Computed properties of YRuCuB2 (I-4m2)

YRuCuB2 was built from YRuIrB2 (I-4m2) by replacing Ir by Cu.

Method
Structure relaxed by r2SCAN in a DFT program. Relaxed separately: the hybrid HSE06.

Computing times, on virtual CPUs of a shared AMD EPYC server
Method | k-points | One run
r2SCAN | 11×11×11 | 64 s on 1 CPU
r2SCAN+rVV10 | 11×11×11 | 36 s on 1 CPU
HSE12s | 9×9×9 | 61 s on 4 CPUs
HSE06 | 9×9×9 | 60 s on 4 CPUs
One run is the wall time to compute the 5-atom cell from scratch, at fixed geometry with those k-points, plus any analysis of its bands, orbitals and charges, which differs between methods.

The plasma energy is the unscreened one, from the bands' slopes on the Fermi surface, which was sampled on a fine grid of its own, and not on the k-mesh. It is not the plasmon's energy, which is shifted by transitions between bands. Among metals that have been measured, Drude fits to optical data mostly come within 10% of such values for simple and noble metals. They are up to about 40% lower for transition metals and their compounds, and lower still for strongly correlated ones. The mean over directions is a root mean square. The product ρλ of resistivity and mean free path follows from the Fermi surface alone, which was sampled on a fine grid of its own, and not on the k-mesh. It assumes one mean free path λ for all electrons, and gives neither ρ nor λ by itself. The smaller it is, the less resistivity a thin film's or wire's surfaces add. As a guide to real films it is rough: among metals that have been measured, fits to resistivity against thickness match it for some, and are larger for most, at times tenfold. The mean over directions is a harmonic one. HSE06 tends to make a metal's bands too wide and its moments too large, so a GGA is often nearer to measurement.

Structure
data_YRuCuB2
_symmetry_space_group_name_H-M 'I-4m2'
_symmetry_Int_Tables_number 119
_cell_length_a 3.629
_cell_length_b 3.629
_cell_length_c 9.832
_cell_angle_alpha 90
_cell_angle_beta 90
_cell_angle_gamma 90
loop_
_atom_site_label
_atom_site_fract_x
_atom_site_fract_y
_atom_site_fract_z
B1 0 0 0.366
Y1 0 0 0
Ru1 0 0.5 0.25
Cu1 0.5 0 0.25

Stability
At 0 K, PBEsol in a DFT program finds an imaginary vibration in a supercell of 320 atoms, which may only come from too few k-points, though HSE06 finds no imaginary vibration at the zone centre.

Properties
Property | r2SCAN | HSE06
Formation energy (eV/atom) | −0.360 | −0.330
Volume per atom (Å³) | 12.95 | 12.80
Drude plasma energy (mean over directions), in eV | 4.71 | n/a
Resistivity times mean free path, ρλ (mean over directions), in 10⁻¹⁶ Ω m² | 12.8 | n/a

It has no band gap in r2SCAN, and the states at the Fermi level are mainly Y d, Ru d and B p. It has none in HSE12s or HSE06 either.